Relaxed structures: CaRu2Zn2B

In CaRu2Zn2B, one Ru atom in 8 was replaced by Co, Cu or Au. All runs used one cell of 24 atoms, in which the atoms and the lattice relaxed.

CaRu2Zn2B (P4/mmm), relaxed in r2SCAN+rVV10:
{"group": "P4/mmm", "cell": {"a": 4.175, "c": 5.37}, "sites": [["B", "1b", 0, 0, 0.5], ["Ca", "1a", 0, 0, 0], ["Ru", "2e", 0, 0.5, 0.5], ["Zn", "2h", 0.5, 0.5, 0.2323]]}

CaRu2Zn2B (P4/mmm), relaxed in HSE06:
{"group": "P4/mmm", "cell": {"a": 4.219, "c": 5.355}, "sites": [["B", "1b", 0, 0, 0.5], ["Ca", "1a", 0, 0, 0], ["Ru", "2e", 0, 0.5, 0.5], ["Zn", "2h", 0.5, 0.5, 0.2419]]}

CaRu2Zn2B (P4/mmm), relaxed in HSEsol:
{"group": "P4/mmm", "cell": {"a": 4.187, "c": 5.294}, "sites": [["B", "1b", 0, 0, 0.5], ["Ca", "1a", 0, 0, 0], ["Ru", "2e", 0, 0.5, 0.5], ["Zn", "2h", 0.5, 0.5, 0.241]]}

Co substituting for Ru in CaRu2Zn2B (P4/mmm), 1 in 8, relaxed in r2SCAN:
{"group": "Immm", "cell": {"a": 8.304, "b": 8.323, "c": 10.803}, "sites": [["B", "4e", 0.2495, 0, 0], ["B", "4f", 0.2436, 0.5, 0], ["Ca", "8m", 0.2462, 0, 0.2494], ["Co", "2d", 0, 0.5, 0], ["Ru", "2a", 0, 0, 0], ["Ru", "2b", 0, 0.5, 0.5], ["Ru", "2c", 0, 0, 0.5], ["Ru", "8n", 0.2475, 0.2525, 0], ["Zn", "8l", 0, 0.2507, 0.366], ["Zn", "8l", 0, 0.2569, 0.1325]]}

Co substituting for Ru in CaRu2Zn2B (P4/mmm), 1 in 8, relaxed in PBEsol:
{"group": "Immm", "cell": {"a": 8.244, "b": 8.266, "c": 10.769}, "sites": [["B", "4e", 0.2496, 0, 0], ["B", "4f", 0.2435, 0.5, 0], ["Ca", "8m", 0.246, 0, 0.2493], ["Co", "2d", 0, 0.5, 0], ["Ru", "2a", 0, 0, 0], ["Ru", "2b", 0, 0.5, 0.5], ["Ru", "2c", 0, 0, 0.5], ["Ru", "8n", 0.2478, 0.252, 0], ["Zn", "8l", 0, 0.2506, 0.3644], ["Zn", "8l", 0, 0.2573, 0.1339]]}

Co substituting for Ru in CaRu2Zn2B (P4/mmm), 1 in 8, relaxed in r2SCAN+rVV10:
{"group": "Immm", "cell": {"a": 8.282, "b": 8.301, "c": 10.747}, "sites": [["B", "4e", 0.2495, 0, 0], ["B", "4f", 0.2435, 0.5, 0], ["Ca", "8m", 0.2461, 0, 0.2495], ["Co", "2d", 0, 0.5, 0], ["Ru", "2a", 0, 0, 0], ["Ru", "2b", 0, 0.5, 0.5], ["Ru", "2c", 0, 0, 0.5], ["Ru", "8n", 0.2476, 0.2525, 0], ["Zn", "8l", 0, 0.2507, 0.3655], ["Zn", "8l", 0, 0.2571, 0.1329]]}

Co substituting for Ru in CaRu2Zn2B (P4/mmm), 1 in 8, relaxed in HSE06:
{"group": "Immm", "cell": {"a": 8.365, "b": 8.374, "c": 10.753}, "sites": [["B", "4g", 0, 0.2509, 0], ["B", "4h", 0, 0.2448, 0.5], ["Ca", "8l", 0, 0.254, 0.2495], ["Co", "2c", 0, 0, 0.5], ["Ru", "2a", 0, 0, 0], ["Ru", "2b", 0, 0.5, 0.5], ["Ru", "2d", 0, 0.5, 0], ["Ru", "8n", 0.2467, 0.2482, 0.5], ["Zn", "8m", 0.2432, 0, 0.3718], ["Zn", "8m", 0.2495, 0, 0.1304]]}

Cu substituting for Ru in CaRu2Zn2B (P4/mmm), 1 in 8, relaxed in r2SCAN:
{"group": "Immm", "cell": {"a": 8.305, "b": 8.332, "c": 10.885}, "sites": [["B", "4e", 0.2486, 0, 0], ["B", "4f", 0.248, 0, 0.5], ["Ca", "8m", 0.2467, 0, 0.2498], ["Cu", "2d", 0, 0.5, 0], ["Ru", "2a", 0, 0, 0], ["Ru", "2b", 0, 0.5, 0.5], ["Ru", "2c", 0, 0, 0.5], ["Ru", "8n", 0.2436, 0.2545, 0], ["Zn", "8l", 0, 0.2482, 0.137], ["Zn", "8l", 0, 0.2509, 0.3673]]}

Cu substituting for Ru in CaRu2Zn2B (P4/mmm), 1 in 8, relaxed in PBEsol:
{"group": "Immm", "cell": {"a": 8.25, "b": 8.278, "c": 10.835}, "sites": [["B", "4e", 0.2489, 0, 0], ["B", "4f", 0.2487, 0, 0.5], ["Ca", "8m", 0.2464, 0, 0.2496], ["Cu", "2d", 0, 0.5, 0], ["Ru", "2a", 0, 0, 0], ["Ru", "2b", 0, 0.5, 0.5], ["Ru", "2c", 0, 0, 0.5], ["Ru", "8n", 0.2441, 0.2538, 0], ["Zn", "8l", 0, 0.2491, 0.1379], ["Zn", "8l", 0, 0.2508, 0.366]]}

Cu substituting for Ru in CaRu2Zn2B (P4/mmm), 1 in 8, relaxed in r2SCAN+rVV10:
{"group": "Immm", "cell": {"a": 8.283, "b": 8.311, "c": 10.826}, "sites": [["B", "4e", 0.2486, 0, 0], ["B", "4f", 0.2482, 0, 0.5], ["Ca", "8m", 0.2466, 0, 0.2498], ["Cu", "2d", 0, 0.5, 0], ["Ru", "2a", 0, 0, 0], ["Ru", "2b", 0, 0.5, 0.5], ["Ru", "2c", 0, 0, 0.5], ["Ru", "8n", 0.2436, 0.2544, 0], ["Zn", "8l", 0, 0.2486, 0.1373], ["Zn", "8l", 0, 0.2509, 0.367]]}

Cu substituting for Ru in CaRu2Zn2B (P4/mmm), 1 in 8, relaxed in HSE06:
{"group": "Immm", "cell": {"a": 8.344, "b": 8.353, "c": 10.922}, "sites": [["B", "4e", 0.2481, 0, 0], ["B", "4f", 0.2451, 0, 0.5], ["Ca", "8m", 0.2469, 0, 0.2498], ["Cu", "2d", 0, 0.5, 0], ["Ru", "2a", 0, 0, 0], ["Ru", "2b", 0, 0.5, 0.5], ["Ru", "2c", 0, 0, 0.5], ["Ru", "8n", 0.2433, 0.2554, 0], ["Zn", "8l", 0, 0.2463, 0.1345], ["Zn", "8l", 0, 0.2508, 0.3703]]}

Au substituting for Ru in CaRu2Zn2B (P4/mmm), 1 in 8, relaxed in r2SCAN:
{"group": "Immm", "cell": {"a": 8.372, "b": 8.392, "c": 10.887}, "sites": [["Au", "2c", 0, 0, 0.5], ["B", "4g", 0, 0.2509, 0], ["B", "4h", 0, 0.2594, 0.5], ["Ca", "8l", 0, 0.2508, 0.2494], ["Ru", "2a", 0, 0, 0], ["Ru", "2b", 0, 0.5, 0.5], ["Ru", "2d", 0, 0.5, 0], ["Ru", "8n", 0.2478, 0.2455, 0.5], ["Zn", "8m", 0.2404, 0.5, 0.1386], ["Zn", "8m", 0.2493, 0, 0.1318]]}

Au substituting for Ru in CaRu2Zn2B (P4/mmm), 1 in 8, relaxed in PBEsol:
{"group": "Immm", "cell": {"a": 8.318, "b": 8.337, "c": 10.839}, "sites": [["Au", "2c", 0, 0, 0.5], ["B", "4g", 0, 0.2507, 0], ["B", "4h", 0, 0.2588, 0.5], ["Ca", "8l", 0, 0.251, 0.2494], ["Ru", "2a", 0, 0, 0], ["Ru", "2b", 0, 0.5, 0.5], ["Ru", "2d", 0, 0.5, 0], ["Ru", "8n", 0.2482, 0.2458, 0.5], ["Zn", "8m", 0.2407, 0.5, 0.1396], ["Zn", "8m", 0.2494, 0, 0.1329]]}

Au substituting for Ru in CaRu2Zn2B (P4/mmm), 1 in 8, relaxed in r2SCAN+rVV10:
{"group": "Immm", "cell": {"a": 8.351, "b": 8.371, "c": 10.826}, "sites": [["Au", "2c", 0, 0, 0.5], ["B", "4g", 0, 0.2509, 0], ["B", "4h", 0, 0.2594, 0.5], ["Ca", "8l", 0, 0.2508, 0.2495], ["Ru", "2a", 0, 0, 0], ["Ru", "2b", 0, 0.5, 0.5], ["Ru", "2d", 0, 0.5, 0], ["Ru", "8n", 0.2478, 0.2455, 0.5], ["Zn", "8m", 0.2406, 0.5, 0.1389], ["Zn", "8m", 0.2493, 0, 0.1321]]}

Au substituting for Ru in CaRu2Zn2B (P4/mmm), 1 in 8, relaxed in HSE06:
{"group": "Immm", "cell": {"a": 8.391, "b": 8.412, "c": 10.934}, "sites": [["Au", "2c", 0, 0, 0.5], ["B", "4g", 0, 0.2512, 0], ["B", "4h", 0, 0.2607, 0.5], ["Ca", "8l", 0, 0.2507, 0.2494], ["Ru", "2a", 0, 0, 0], ["Ru", "2b", 0, 0.5, 0.5], ["Ru", "2d", 0, 0.5, 0], ["Ru", "8n", 0.2468, 0.245, 0.5], ["Zn", "8m", 0.2393, 0.5, 0.136], ["Zn", "8m", 0.2493, 0, 0.1289]]}

Au substituting for Ru in CaRu2Zn2B (P4/mmm), 1 in 8, relaxed in HSEsol:
{"group": "Immm", "cell": {"a": 8.329, "b": 8.35, "c": 10.8}, "sites": [["Au", "2c", 0, 0, 0.5], ["B", "4g", 0, 0.2511, 0], ["B", "4h", 0, 0.2604, 0.5], ["Ca", "8l", 0, 0.2509, 0.2494], ["Ru", "2a", 0, 0, 0], ["Ru", "2b", 0, 0.5, 0.5], ["Ru", "2d", 0, 0.5, 0], ["Ru", "8n", 0.2469, 0.245, 0.5], ["Zn", "8m", 0.2397, 0.5, 0.1365], ["Zn", "8m", 0.2494, 0, 0.1293]]}
